Relaxed structures: Zr4PtZn

A uniaxial stress strained Zr4PtZn along [100]. Positive strain is tensile. Indices refer to the conventional cell of the ordered crystal (C2/m). On the tetragonal axes of the simpler crystal in which Zn and Pt aren't told apart, [100] is of the type <101>. The atoms and the rest of the lattice relaxed, so that the only stress is the imposed one.

Zr4PtZn (C2/m), +1% uniaxial strain along [100], relaxed in PBEsol (VASP):
{"group": "C2/m", "cell": {"a": 11.431, "b": 3.297, "c": 6.503, "beta": 106.27}, "sites": [["Pt", "2c", 0, 0, 0.5], ["Zn", "2a", 0, 0, 0], ["Zr", "4i", 0.1547, 0.5, 0.3291], ["Zr", "4i", 0.1571, 0.5, 0.8288]]}

Zr4PtZn (C2/m), +2% uniaxial strain along [100], relaxed in PBEsol (VASP):
{"group": "C2/m", "cell": {"a": 11.544, "b": 3.282, "c": 6.48, "beta": 106.17}, "sites": [["Pt", "2c", 0, 0, 0.5], ["Zn", "2a", 0, 0, 0], ["Zr", "4i", 0.1545, 0.5, 0.329], ["Zr", "4i", 0.1572, 0.5, 0.8286]]}

Zr4PtZn (C2/m), +3% uniaxial strain along [100], relaxed in PBEsol (VASP):
{"group": "C2/m", "cell": {"a": 11.658, "b": 3.267, "c": 6.457, "beta": 106.08}, "sites": [["Pt", "2c", 0, 0, 0.5], ["Zn", "2a", 0, 0, 0], ["Zr", "4i", 0.1544, 0.5, 0.3289], ["Zr", "4i", 0.1573, 0.5, 0.8285]]}

Zr4PtZn (C2/m), +3% uniaxial strain along [100], other dimensions held, relaxed in PBEsol (VASP):
{"group": "C2/m", "cell": {"a": 11.657, "b": 3.313, "c": 6.541, "beta": 106.84}, "sites": [["Pt", "2c", 0, 0, 0.5], ["Zn", "2a", 0, 0, 0], ["Zr", "4i", 0.1545, 0.5, 0.3291], ["Zr", "4i", 0.157, 0.5, 0.8273]]}
